Hexagonal Ta2BP from first principles

The starting structure is a calculated one from the Open Quantum Materials Database.

How was it computed?
We optimised the atoms and lattice with plane-wave r2SCAN in our DFT code, keeping the symmetry. For comparison we relaxed it with PBEsol (our DFT code) and the machine-learned potential PET-OMAD-S.

Computing times, on virtual CPUs of a shared AMD EPYC server
Method | k-points | One run
r2SCAN (our DFT code) | 13×13×3 | 30 s on 1 CPU
r2SCAN (VASP) | 13×13×3 | not given
PBEsol (our DFT code) | 13×13×3 | 19 s on 1 CPU
MGGAC (VASP) | 13×13×3 | not given
r2SCAN+SOC (our DFT code) | 13×13×3 | 50 s on 1 CPU
HSE06 (our DFT code) | 12×12×3 | 28 s on 6 CPUs
PET-OMAD-S | n/a | under 1 s on 1 CPU
One run is the wall time to compute the 8-atom cell from scratch, at fixed geometry with those k-points, plus any analysis of its bands, orbitals and charges, which differs between methods.

The formation energy's elemental references include orthorhombic P. The density of states is a broadened average over interpolated bands, and can be 20% or more from the value at the Fermi level itself.

Where are the atoms?
The crystal is hexagonal (P63/mmc). Its primitive cell in extended XYZ format, in Å:
8
Lattice="3.3357 0 0 -1.6678 2.8888 0 0 0 11.5926" pbc="T T T"
B 0 0 0
B 0 0 5.796
P 0 1.926 2.898
P 1.668 0.963 8.694
Ta 0 1.926 7.009
Ta 1.668 0.963 4.583
Ta 1.668 0.963 1.213
Ta 0 1.926 10.38

What does the calculation predict?
Property | r2SCAN | PBEsol | PET-OMAD-S
Formation energy (eV/atom) | −0.931 | −0.907 | −0.880
Volume per atom (Å³) | 13.96 | 13.73 | 13.77
Bulk modulus (GPa) | n/a | 236 | 216
Density of states at E_F (states/eV per atom) | 0.20 | 0.22 | n/a
Shear modulus (GPa) | n/a | 158 | 139
Debye temperature from elasticity (K) | n/a | 496 | 465
Highest phonon at Γ (cm⁻¹) | n/a | 666 | 667

It has no band gap in r2SCAN, and the states at the Fermi level are mainly Ta d. It has none in HSE06 either.

What is known of its stability?
At 0 K, PBEsol finds no imaginary vibration at the zone centre.